Crystal record: Y2ZrCo2 (Immm)

The starting structure is a calculated one from the Alexandria database (agm005912660).

We optimised the atoms and lattice with plane-wave r2SCAN in our DFT code, keeping the symmetry. We then ran the hybrid HSE06 (our DFT code) on the result. For comparison we relaxed it with PBEsol (our DFT code) and the machine-learned potential PET-OMat-S.

Computing times, on virtual CPUs of a shared Intel Xeon server
Method | k-points | One run
r2SCAN (our DFT code) | 12×12×12 | 2.3 min on 2 CPUs
r2SCAN (VASP) | 12×12×12 | not given
PBEsol (our DFT code) | 12×12×12 | 2.5 min on 1 CPU
r2SCAN (our DFT code, second run) | 12×12×12 | 2.2 min on 1 CPU
HSE06 (our DFT code) | 11×11×11 | 2.1 min on 16 CPUs
PET-OMat-S | n/a | under 1 s on 1 CPU
PBEsol+DMFT (w2dynamics) | 10×10×10 | not given
One run is the wall time to compute the 5-atom cell from scratch, at fixed geometry with those k-points, plus any analysis of its bands, orbitals and charges, which differs between methods. DMFT's k-points and times are for primitive cells, which can have fewer atoms, and one run covers its bands and all the iterations of its loop.

The properties listed below are for a state with no moment on Co. HSE06 tends to make a metal's bands too wide and its moments too large, so a GGA is often nearer to measurement. The density of states is a broadened average over interpolated bands, and can be 20% or more from the value at the Fermi level itself.

The crystal is orthorhombic (Immm). Its primitive cell in JSON:
{"lattice_angstrom": [[-1.8866, 2.8767, 4.6998], [1.8866, -2.8767, 4.6998], [1.8866, 2.8767, -4.6998]], "species": ["Co", "Co", "Y", "Y", "Zr"], "fractional": [[0.3029, 0.0, 0.3029], [0.6971, 0.0, 0.6971], [0.2994, 0.2994, 0.0], [0.7006, 0.7006, 0.0], [0.0, 0.5, 0.5]]}

Formation energy (eV/atom): r2SCAN gives −0.094, PBEsol gives −0.224, PET-OMat-S gives −0.234
Volume per atom (Å³): r2SCAN gives 20.41, PBEsol gives 19.65, PET-OMat-S gives 20.52
Bulk modulus (GPa): PBEsol gives 95, PET-OMat-S gives 86
Density of states at E_F (states/eV per atom): r2SCAN gives 0.81, HSE06 gives 0.58, PBEsol gives 0.88
Shear modulus (GPa): PBEsol gives 36, PET-OMat-S gives 32
Debye temperature from elasticity (K): PBEsol gives 289, PET-OMat-S gives 276

It has no band gap in r2SCAN, and the states at the Fermi level are mainly Co d and Y d. It has none in HSE06 either. Dynamical mean-field theory (PBEsol+DMFT in w2dynamics; U = 7.3 eV and J = 0.88 eV on Co d) describes the paramagnet at 600 K. Such results depend on U and J. The paramagnet is a Fermi liquid. It has a mass enhancement of 1.2 and no large unscreened d moment.

At 0 K, PBEsol finds no imaginary vibration at the zone centre, though PET-OMat-S finds a vibration that is very soft or unstable.